Relaxed structures: Mg2HgZnTe4

In Mg2HgZnTe4, one Te atom in 16 (next to 1 Hg, 1 Mg and 2 Zn) was replaced by I or Bi. All runs used one cell of 32 atoms, in which the atoms and the lattice relaxed.

Mg2HgZnTe4 (Pm), relaxed in AM05 (SIESTA):
{"group": "Pm", "cell": {"a": 7.855, "b": 4.545, "c": 7.876, "beta": 109.5}, "sites": [["Hg", "1a", 0.2551, 0, 0.7533], ["Mg", "1a", 0.7486, 0, 0.2491], ["Mg", "1b", 0.7521, 0.5, 0.7511], ["Te", "1a", 0.366, 0, 0.1354], ["Te", "1a", 0.8725, 0, 0.6237], ["Te", "1b", 0.3733, 0.5, 0.6101], ["Te", "1b", 0.8847, 0.5, 0.1286], ["Zn", "1b", 0.2478, 0.5, 0.2486]]}

I substituting for Te (next to 1 Hg, 1 Mg and 2 Zn) in Mg2HgZnTe4 (Pm), 1 in 16, relaxed in r2SCAN (VASP):
32
Lattice="5.2154 0 7.4088 -7.8471 9.2032 0.017 -7.8471 -9.2032 0.017" pbc="T T T"
Te -9.089 -6.9 1
Te -5.306 -4.547 1.021
Te -9.093 -2.292 1.017
I -13.179 0 1.038
Te -9.093 2.292 1.017
Te -5.306 4.547 1.021
Te -9.089 6.9 1
Te -5.312 0 1.057
Mg -10.462 -4.596 1.881
Zn -6.52 -2.282 1.872
Mg -10.464 0 1.875
Mg -2.612 0 1.879
Zn -6.52 2.282 1.872
Mg -10.462 4.596 1.881
Zn -6.633 -6.631 1.976
Zn -6.633 6.631 1.976
Te -6.455 -2.396 4.535
Te -6.455 2.396 4.535
Te -6.477 -6.93 4.576
Te -2.7 -4.575 4.632
Te -10.62 0 4.645
Te -2.697 0 4.644
Te -2.7 4.575 4.632
Te -6.477 6.93 4.576
Hg -7.818 0 4.979
Hg -0.014 -4.556 5.549
Hg -0.014 4.556 5.549
Mg -3.89 -6.86 5.607
Mg -3.894 -2.286 5.627
Hg -0.016 0 5.594
Mg -3.894 2.286 5.627
Mg -3.89 6.86 5.607

I substituting for Te (next to 1 Hg, 1 Mg and 2 Zn) in Mg2HgZnTe4 (Pm), 1 in 16, relaxed in PBEsol (VASP):
32
Lattice="5.1893 0 7.3626 -7.7981 9.1472 0.01 -7.7981 -9.1472 0.01" pbc="T T T"
Te -9.022 -6.864 0.987
Te -5.285 -4.524 1.007
Te -9.028 -2.281 1.006
I -13.129 0 1.018
Te -5.299 0 1.043
Te -9.028 2.281 1.006
Te -5.285 4.524 1.007
Te -9.022 6.864 0.987
Mg -10.397 -4.575 1.849
Zn -6.48 -2.273 1.847
Zn -6.48 2.273 1.847
Mg -10.397 4.575 1.849
Zn -6.57 -6.637 1.934
Mg -10.395 0 1.852
Mg -2.608 0 1.854
Zn -6.57 6.637 1.934
Te -6.444 -6.889 4.533
Te -6.432 -2.377 4.496
Te -6.432 2.377 4.496
Te -6.444 6.889 4.533
Te -2.656 -4.541 4.599
Te -10.54 0 4.612
Te -2.657 0 4.611
Te -2.656 4.541 4.599
Hg -7.769 0 5.016
Hg 0.006 -4.525 5.522
Hg 0.006 4.525 5.522
Mg -3.864 -6.809 5.563
Mg -3.872 -2.269 5.582
Hg 0.001 0 5.561
Mg -3.872 2.269 5.582
Mg -3.864 6.809 5.563

I substituting for Te (next to 1 Hg, 1 Mg and 2 Zn) in Mg2HgZnTe4 (Pm), 1 in 16, relaxed in HSE06 (VASP):
32
Lattice="5.2092 0 7.427 -7.8463 9.2067 0.023 -7.8463 -9.2067 0.023" pbc="T T T"
Te -9.103 -6.905 0.998
Te -5.304 -4.558 1.018
Te -9.1 -2.298 1.015
Te -9.1 2.298 1.015
Te -5.304 4.558 1.018
Te -9.103 6.905 0.998
I -13.169 0 1.059
Te -5.314 0 1.057
Mg -10.465 -4.599 1.897
Zn -6.518 -2.29 1.881
Mg -10.445 0 1.892
Mg -2.622 0 1.892
Zn -6.518 2.29 1.881
Mg -10.465 4.599 1.897
Zn -6.641 -6.646 1.986
Zn -6.641 6.646 1.986
Te -6.49 -6.929 4.602
Te -2.689 -4.577 4.649
Te -6.475 -2.387 4.563
Te -6.475 2.387 4.563
Te -2.689 4.577 4.649
Te -6.49 6.929 4.602
Te -10.606 0 4.666
Te -2.685 0 4.662
Hg -7.822 0 5.041
Mg -3.897 -6.86 5.618
Hg -0.007 -4.561 5.573
Mg -3.902 -2.285 5.637
Hg -0.005 0 5.619
Mg -3.902 2.285 5.637
Hg -0.007 4.561 5.573
Mg -3.897 6.86 5.618

I substituting for Te (next to 1 Hg, 1 Mg and 2 Zn) in Mg2HgZnTe4 (Pm), 1 in 16, relaxed in AM05 (SIESTA):
32
Lattice="5.231 0 7.4286 -7.877 9.2237 0.0215 -7.877 -9.2237 0.0215" pbc="T T T"
Te -9.134 -6.923 0.991
Te -5.338 -4.567 1.019
Te -9.124 -2.306 1.021
I -13.253 0 1.048
Te -9.124 2.306 1.021
Te -5.338 4.567 1.019
Te -9.134 6.923 0.991
Te -5.36 0 1.054
Zn -6.63 -6.728 1.932
Mg -2.635 -4.608 1.869
Zn -6.544 -2.295 1.887
Mg -10.461 0 1.92
Mg -2.651 0 1.871
Zn -6.544 2.295 1.887
Mg -2.635 4.608 1.869
Zn -6.63 6.728 1.932
Te -6.545 -6.946 4.577
Te -6.51 -2.392 4.567
Te -6.51 2.392 4.567
Te -6.545 6.946 4.577
Te -2.671 -4.582 4.656
Te -10.643 0 4.697
Te -2.669 0 4.658
Te -2.671 4.582 4.656
Hg -7.854 0 5.135
Mg -3.942 -6.857 5.602
Hg 0.012 -4.566 5.588
Mg -3.913 -2.285 5.63
Hg 0.006 0 5.629
Mg -3.913 2.285 5.63
Hg 0.012 4.566 5.588
Mg -3.942 6.857 5.602

Bi substituting for Te (next to 1 Hg, 1 Mg and 2 Zn) in Mg2HgZnTe4 (Pm), 1 in 16, relaxed in r2SCAN (VASP):
32
Lattice="5.1535 0 7.312 -7.8787 9.0531 0.1052 -7.8787 -9.0531 0.1052" pbc="T T T"
Te -9.177 -6.776 1.049
Te -9.099 -2.299 1.013
Te -9.099 2.299 1.013
Te -9.177 6.776 1.049
Te -5.368 -4.534 1.109
Te -5.354 0 1.082
Te -5.368 4.534 1.109
Bi -13.257 0 1.402
Mg -2.638 0 1.849
Zn -6.582 -2.266 1.897
Mg -10.362 0 1.896
Zn -6.582 2.266 1.897
Zn -6.663 -6.755 1.961
Mg -10.53 -4.508 1.954
Mg -10.53 4.508 1.954
Zn -6.663 6.755 1.961
Te -6.629 -6.75 4.631
Te -2.724 -4.549 4.609
Te -6.603 -2.23 4.562
Te -2.734 0 4.609
Te -6.603 2.23 4.562
Te -2.724 4.549 4.609
Te -6.629 6.75 4.631
Te -10.592 0 4.682
Mg -3.993 -2.28 5.54
Mg -3.993 2.28 5.54
Mg -4.001 -6.797 5.573
Hg -0.056 0 5.552
Mg -4.001 6.797 5.573
Hg -7.934 -4.458 5.698
Hg -7.934 4.458 5.698
Hg -7.889 0 5.893

Bi substituting for Te (next to 1 Hg, 1 Mg and 2 Zn) in Mg2HgZnTe4 (Pm), 1 in 16, relaxed in PBEsol (VASP):
32
Lattice="5.1325 0 7.2597 -7.8376 9.0134 0.0981 -7.8376 -9.0134 0.0981" pbc="T T T"
Te -9.111 -6.744 1.038
Te -9.029 -2.293 1.006
Te -9.029 2.293 1.006
Te -9.111 6.744 1.038
Te -5.348 -4.509 1.1
Te -5.33 0 1.076
Te -5.348 4.509 1.1
Bi -13.199 0 1.375
Mg -10.317 0 1.838
Mg -2.617 0 1.827
Zn -6.617 -6.719 1.94
Mg -10.476 -4.488 1.921
Zn -6.534 -2.252 1.888
Zn -6.534 2.252 1.888
Mg -10.476 4.488 1.921
Zn -6.617 6.719 1.94
Te -6.586 -2.22 4.536
Te -6.586 2.22 4.536
Te -6.604 -6.726 4.594
Te -2.696 -4.53 4.574
Te -10.519 0 4.623
Te -2.709 0 4.579
Te -2.696 4.53 4.574
Te -6.604 6.726 4.594
Mg -3.978 -6.775 5.521
Mg -3.976 -2.273 5.493
Hg -0.056 0 5.515
Mg -3.976 2.273 5.493
Mg -3.978 6.775 5.521
Hg -7.89 -4.452 5.648
Hg -7.89 4.452 5.648
Hg -7.859 0 5.817

Bi substituting for Te (next to 1 Hg, 1 Mg and 2 Zn) in Mg2HgZnTe4 (Pm), 1 in 16, relaxed in HSE06 (VASP):
32
Lattice="5.1653 0 7.3227 -7.8992 9.0355 0.107 -7.8992 -9.0355 0.107" pbc="T T T"
Te -9.211 -6.761 1.044
Te -9.115 -2.294 1.02
Te -9.115 2.294 1.02
Te -9.211 6.761 1.044
Te -5.369 -4.534 1.095
Te -5.355 0 1.077
Te -5.369 4.534 1.095
Bi -13.287 0 1.393
Zn -6.589 -2.263 1.913
Mg -10.392 0 1.9
Mg -2.649 0 1.855
Zn -6.589 2.263 1.913
Zn -6.697 -6.733 1.972
Mg -10.56 -4.493 1.96
Mg -10.56 4.493 1.96
Zn -6.697 6.733 1.972
Te -6.651 -6.741 4.649
Te -2.728 -4.54 4.615
Te -6.614 -2.234 4.588
Te -2.735 0 4.618
Te -6.614 2.234 4.588
Te -2.728 4.54 4.615
Te -6.651 6.741 4.649
Te -10.613 0 4.695
Mg -4.02 -6.786 5.578
Mg -4.002 -2.274 5.558
Hg -0.068 0 5.565
Mg -4.002 2.274 5.558
Mg -4.02 6.786 5.578
Hg -7.969 -4.455 5.7
Hg -7.969 4.455 5.7
Hg -7.906 0 5.883

Bi substituting for Te (next to 1 Hg, 1 Mg and 2 Zn) in Mg2HgZnTe4 (Pm), 1 in 16, relaxed in AM05 (SIESTA):
32
Lattice="5.1621 0 7.3113 -7.8997 9.1177 0.1107 -7.8997 -9.1177 0.1107" pbc="T T T"
Te -9.122 -2.316 1.025
Te -9.122 2.316 1.025
Te -9.205 -6.82 1.05
Te -5.403 -4.558 1.111
Te -5.377 0 1.095
Te -5.403 4.558 1.111
Te -9.205 6.82 1.05
Bi -13.313 0 1.375
Mg -2.642 0 1.849
Zn -6.597 -2.274 1.923
Mg -10.413 0 1.887
Zn -6.597 2.274 1.923
Zn -6.674 -6.807 1.959
Mg -10.575 -4.54 1.951
Mg -10.575 4.54 1.951
Zn -6.674 6.807 1.959
Te -6.668 -6.813 4.649
Te -2.712 -4.581 4.618
Te -6.649 -2.265 4.601
Te -2.724 0 4.627
Te -6.649 2.265 4.601
Te -2.712 4.581 4.618
Te -6.668 6.813 4.649
Te -10.575 0 4.709
Mg -4.009 -2.298 5.534
Mg -4.009 2.298 5.534
Mg -4.013 -6.853 5.556
Hg -0.051 0 5.57
Mg -4.013 6.853 5.556
Hg -7.949 -4.523 5.71
Hg -7.949 4.523 5.71
Hg -7.87 0 5.858
